Relaxed structures: Ge2SSe

Sheets with different numbers of (001) layers were taken from layered Ge2SSe, stacked as in the bulk. Indices refer to the conventional cell of the ordered crystal (Pm). Each sheet stands free in vacuum, and its atoms and in-plane lattice relaxed.

Ge2SSe (Pm), relaxed in rev-vdW-DF2 (Quantum ESPRESSO):
{"group": "Pm", "cell": {"a": 8.662, "b": 3.794, "c": 10.84, "beta": 90.13}, "sites": [["Ge", "1a", 0.2986, 0, 0.3722], ["Ge", "1a", 0.4326, 0, 0.8814], ["Ge", "1a", 0.8187, 0, 0.3732], ["Ge", "1a", 0.9344, 0, 0.8789], ["Ge", "1b", 0.0617, 0.5, 0.1254], ["Ge", "1b", 0.2019, 0.5, 0.6311], ["Ge", "1b", 0.5513, 0.5, 0.1196], ["Ge", "1b", 0.7009, 0.5, 0.6309], ["S", "1a", 0.2457, 0, 0.1503], ["S", "1b", 0.0022, 0.5, 0.3464], ["S", "1b", 0.2488, 0.5, 0.8537], ["S", "1b", 0.7508, 0.5, 0.8517], ["Se", "1a", 0, 0, 0.6444], ["Se", "1a", 0.4992, 0, 0.6487], ["Se", "1a", 0.7526, 0, 0.1393], ["Se", "1b", 0.5006, 0.5, 0.3527]]}

Ge2SSe (Pm), relaxed in LDA (CP2K):
{"group": "Pm", "cell": {"a": 8.426, "b": 3.725, "c": 10.439, "beta": 90.15}, "sites": [["Ge", "1a", 0.2982, 0, 0.3752], ["Ge", "1a", 0.431, 0, 0.8878], ["Ge", "1a", 0.8207, 0, 0.3798], ["Ge", "1a", 0.9355, 0, 0.8844], ["Ge", "1b", 0.0607, 0.5, 0.1194], ["Ge", "1b", 0.2019, 0.5, 0.6267], ["Ge", "1b", 0.5519, 0.5, 0.1135], ["Ge", "1b", 0.7008, 0.5, 0.6281], ["S", "1a", 0.2455, 0, 0.1466], ["S", "1b", 0.0047, 0.5, 0.3473], ["S", "1b", 0.2466, 0.5, 0.8558], ["S", "1b", 0.7509, 0.5, 0.8541], ["Se", "1a", 0.498, 0, 0.6482], ["Se", "1a", 0.7538, 0, 0.1385], ["Se", "1a", 0.999, 0, 0.6423], ["Se", "1b", 0.5007, 0.5, 0.3523]]}

A sheet of Ge2SSe (Pm), 1 layer, relaxed in rev-vdW-DF2 (Quantum ESPRESSO):
8
Lattice="3.8364 0 0 0 8.5312 0 0 0 15.7162" pbc="T T F"
Ge 0 3.746 6.626
Ge 0 8.011 6.626
S 1.918 2.112 6.73
S 1.918 6.378 6.73
Ge 1.918 1.745 9.103
Se 0 4.23 9.128
Ge 1.918 6.01 9.103
Se 0 8.496 9.128

A sheet of Ge2SSe (Pm), 1 layer, relaxed in LDA (CP2K):
8
Lattice="3.7963 0 0 0 8.1093 0 0 0 15.7162" pbc="T T F"
S 1.898 1.972 6.706
Ge 0 3.604 6.68
S 1.898 6.027 6.706
Ge 0 7.659 6.68
Ge 1.898 1.691 9.043
Ge 1.898 5.745 9.043
Se 0 3.981 9.157
Se 0 8.035 9.157

A sheet of Ge2SSe (Pm), 2 layers, relaxed in rev-vdW-DF2 (Quantum ESPRESSO):
16
Lattice="3.8067 0 0 0 8.6378 0 0 0 21.2578" pbc="T T F"
Ge 0 3.779 6.566
Ge 0 8.121 6.592
S 1.903 2.171 6.819
S 1.903 6.509 6.811
Se 0 0.005 9.092
Se 0 4.322 9.053
Ge 1.903 1.765 9.218
Ge 1.903 6.08 9.2
Ge 0 2.585 12.013
Ge 0 7.039 12.062
S 1.903 0.013 12.246
Se 1.903 4.35 12.187
S 0 2.132 14.389
Ge 1.903 0.522 14.604
Se 0 6.523 14.599
Ge 1.903 4.752 14.699

A sheet of Ge2SSe (Pm), 2 layers, relaxed in LDA (CP2K):
16
Lattice="3.7569 0 0 0 8.2764 0 0 0 21.2578" pbc="T T F"
Ge 0 3.657 6.675
Ge 0 7.816 6.709
S 1.878 2.062 6.905
S 1.878 6.217 6.887
Se 0 4.128 9.13
Ge 1.878 5.858 9.246
Se 0 8.262 9.18
Ge 1.878 1.717 9.276
Ge 0 2.457 11.946
Ge 0 6.705 12.026
Se 1.878 4.191 12.106
S 1.878 0.02 12.162
S 0 2.064 14.297
Ge 1.878 0.473 14.483
Se 0 6.267 14.537
Ge 1.878 4.514 14.584
